Relaxed structures: LiCu3

In LiCu3, a fraction x of the Li atoms was replaced by Ni. Every composition used one cell of 12 atoms with 3 of these sites, and the atoms and the lattice relaxed.

LiCu3 (R-3m), relaxed in r2SCAN (our DFT code):
{"group": "R-3m", "cell": {"a": 5.085, "c": 6.178}, "sites": [["Cu", "9e", 0, 0.5, 0], ["Li", "3a", 0, 0, 0]]}

LiCu3 (R-3m), relaxed in AM05 (VASP):
{"group": "R-3m", "cell": {"a": 5.079, "c": 6.171}, "sites": [["Cu", "9e", 0, 0.5, 0], ["Li", "3a", 0, 0, 0]]}

LiCu3 (R-3m), relaxed in GAM (VASP):
{"group": "R-3m", "cell": {"a": 5.282, "c": 6.438}, "sites": [["Cu", "9e", 0, 0.5, 0], ["Li", "3a", 0, 0, 0]]}

LiCu3 (R-3m), relaxed in r2SCAN+rVV10 (our DFT code):
{"group": "R-3m", "cell": {"a": 5.062, "c": 6.153}, "sites": [["Cu", "9e", 0, 0.5, 0], ["Li", "3a", 0, 0, 0]]}

LiCu3 (R-3m), relaxed in HSE06 (our DFT code):
{"group": "R-3m", "cell": {"a": 5.176, "c": 6.292}, "sites": [["Cu", "9e", 0, 0.5, 0], ["Li", "3a", 0, 0, 0]]}

LiCu3 (R-3m), relaxed in WC (SIESTA):
{"group": "R-3m", "cell": {"a": 5.056, "c": 6.146}, "sites": [["Cu", "9e", 0, 0.5, 0], ["Li", "3a", 0, 0, 0]]}

Li2NiCu9 (P-3m1), relaxed in r2SCAN (our DFT code):
{"group": "P-3m1", "cell": {"a": 5.051, "c": 6.175}, "sites": [["Cu", "3e", 0, 0.5, 0], ["Cu", "6i", 0.1656, 0.3312, 0.3308], ["Li", "2d", "1/3", "2/3", 0.6653], ["Ni", "1a", 0, 0, 0]]}

Li2NiCu9 (P-3m1), relaxed in PBEsol (our DFT code):
{"group": "P-3m1", "cell": {"a": 5.03, "c": 6.154}, "sites": [["Cu", "3e", 0, 0.5, 0], ["Cu", "6i", 0.1657, 0.3314, 0.3311], ["Li", "2d", "1/3", "2/3", 0.6657], ["Ni", "1a", 0, 0, 0]]}

Li2NiCu9 (P-3m1), relaxed in AM05 (VASP):
{"group": "P-3m1", "cell": {"a": 5.042, "c": 6.162}, "sites": [["Cu", "3e", 0, 0.5, 0], ["Cu", "6i", 0.1655, 0.331, 0.3306], ["Li", "2d", "1/3", "2/3", 0.6656], ["Ni", "1a", 0, 0, 0]]}

Li2NiCu9 (P-3m1), relaxed in GAM (VASP):
{"group": "P-3m1", "cell": {"a": 5.229, "c": 6.387}, "sites": [["Cu", "3e", 0, 0.5, 0], ["Cu", "6i", 0.1656, 0.3311, 0.3306], ["Li", "2d", "1/3", "2/3", 0.6695], ["Ni", "1a", 0, 0, 0]]}

Li2NiCu9 (P-3m1), relaxed in r2SCAN+rVV10 (our DFT code):
{"group": "P-3m1", "cell": {"a": 5.029, "c": 6.15}, "sites": [["Cu", "3e", 0, 0.5, 0], ["Cu", "6i", 0.1657, 0.3315, 0.3311], ["Li", "2d", "1/3", "2/3", 0.6657], ["Ni", "1a", 0, 0, 0]]}

Li2NiCu9 (P-3m1), relaxed in HSE06 (our DFT code):
{"group": "P-3m1", "cell": {"a": 5.135, "c": 6.258}, "sites": [["Cu", "3e", 0, 0.5, 0], ["Cu", "6i", 0.1651, 0.3303, 0.3297], ["Li", "2d", "1/3", "2/3", 0.6661], ["Ni", "1a", 0, 0, 0]]}

Li2NiCu9 (P-3m1), relaxed in WC (SIESTA):
{"group": "P-3m1", "cell": {"a": 5.025, "c": 6.144}, "sites": [["Cu", "3e", 0, 0.5, 0], ["Cu", "6i", 0.1656, 0.3312, 0.3308], ["Li", "2d", "1/3", "2/3", 0.6652], ["Ni", "1a", 0, 0, 0]]}

LiNi2Cu9 (P-3m1), relaxed in PBEsol (our DFT code):
{"group": "P-3m1", "cell": {"a": 5.0, "c": 6.165}, "sites": [["Cu", "3e", 0, 0.5, 0], ["Cu", "6i", 0.1679, 0.3359, 0.3363], ["Li", "1a", 0, 0, 0], ["Ni", "2d", "1/3", "2/3", 0.6742]]}

LiNi2Cu9 (P-3m1), relaxed in r2SCAN+rVV10 (our DFT code):
{"group": "P-3m1", "cell": {"a": 4.998, "c": 6.16}, "sites": [["Cu", "3e", 0, 0.5, 0], ["Cu", "6i", 0.1679, 0.3358, 0.3362], ["Li", "1a", 0, 0, 0], ["Ni", "2d", "1/3", "2/3", 0.6741]]}

LiNi2Cu9 (P-3m1), relaxed in HSE06 (our DFT code):
{"group": "P-3m1", "cell": {"a": 5.088, "c": 6.261}, "sites": [["Cu", "3e", 0, 0.5, 0], ["Cu", "6i", 0.1683, 0.3365, 0.3372], ["Li", "1a", 0, 0, 0], ["Ni", "2d", "1/3", "2/3", 0.6747]]}

LiNi2Cu9 (P-3m1), relaxed in WC (SIESTA):
{"group": "P-3m1", "cell": {"a": 4.995, "c": 6.162}, "sites": [["Cu", "3e", 0, 0.5, 0], ["Cu", "6i", 0.1679, 0.3357, 0.3362], ["Li", "1a", 0, 0, 0], ["Ni", "2d", "1/3", "2/3", 0.6742]]}

NiCu3 (R-3m), relaxed in r2SCAN (our DFT code):
{"group": "R-3m", "cell": {"a": 5.011, "c": 6.141}, "sites": [["Cu", "9e", 0, 0.5, 0], ["Ni", "3a", 0, 0, 0]]}

NiCu3 (R-3m), relaxed in PBEsol (our DFT code):
{"group": "R-3m", "cell": {"a": 4.996, "c": 6.121}, "sites": [["Cu", "9e", 0, 0.5, 0], ["Ni", "3a", 0, 0, 0]]}

NiCu3 (R-3m), relaxed in GAM (VASP):
{"group": "R-3m", "cell": {"a": 5.153, "c": 6.315}, "sites": [["Cu", "9e", 0, 0.5, 0], ["Ni", "3a", 0, 0, 0]]}

NiCu3 (R-3m), relaxed in r2SCAN+rVV10 (our DFT code):
{"group": "R-3m", "cell": {"a": 4.991, "c": 6.116}, "sites": [["Cu", "9e", 0, 0.5, 0], ["Ni", "3a", 0, 0, 0]]}

NiCu3 (R-3m), relaxed in HSE06 (our DFT code):
{"group": "R-3m", "cell": {"a": 5.063, "c": 6.222}, "sites": [["Cu", "9e", 0, 0.5, 0], ["Ni", "3a", 0, 0, 0]]}

NiCu3 (started in R-3m), relaxed in WC (SIESTA):
{"group": "Pm-3m", "cell": {"a": 3.53}, "sites": [["Cu", "3c", 0, 0.5, 0.5], ["Ni", "1a", 0, 0, 0]]}
